Crystal record: WCrSe4 (P-6m2)

The starting structure is that of WSe2 (P6_3/mmc), with 1/2 of the W replaced by Cr in one ordered arrangement.

VASP relaxed the cell in rev-vdW-DF2, with PBE PAW potentials (Cr_pv, Se, W_sv), a 500 eV cutoff, Gaussian smearing of 0.1 eV.

Computing times, on virtual CPUs of a shared server
Method | k-points | One run
rev-vdW-DF2 (VASP) | 14×14×3 | not given
r2SCAN (GPAW) | 14×14×3 | 2.7 min on 4 CPUs
One run is the wall time to compute the 6-atom cell from scratch, at fixed geometry with those k-points, plus any analysis of its bands, orbitals and charges, which differs between methods.

The properties listed below are for a state with no moment on Cr. Spin-orbit coupling is left out of the properties listed below, though the crystal holds W.

The crystal is hexagonal (P-6m2). Its primitive cell in fractional coordinates:
a, b, c = 3.254, 3.254, 12.909 Å; α, β, γ = 90°, 90°, 120°
Cr 0.3333 0.6667 0
Se 0.3333 0.6667 0.6322
Se 0.6667 0.3333 0.1205
Se 0.3333 0.6667 0.3678
Se 0.6667 0.3333 0.8795
W 0.6667 0.3333 0.5

Cr has 6 Se at 2.44 Å; W has 6 Se at 2.54 Å.

Band gap (eV): rev-vdW-DF2 gives 0.32
Formation energy (eV/atom): rev-vdW-DF2 gives −0.512
Volume per atom (Å³): rev-vdW-DF2 gives 19.73
Harmonic-mean electron mass (m_e): rev-vdW-DF2 gives 1.420
Harmonic-mean hole mass (m_e): rev-vdW-DF2 gives 1.40

In rev-vdW-DF2 the gap is indirect; the valence edge is mainly Cr d and W d; the conduction edge is mainly Cr d.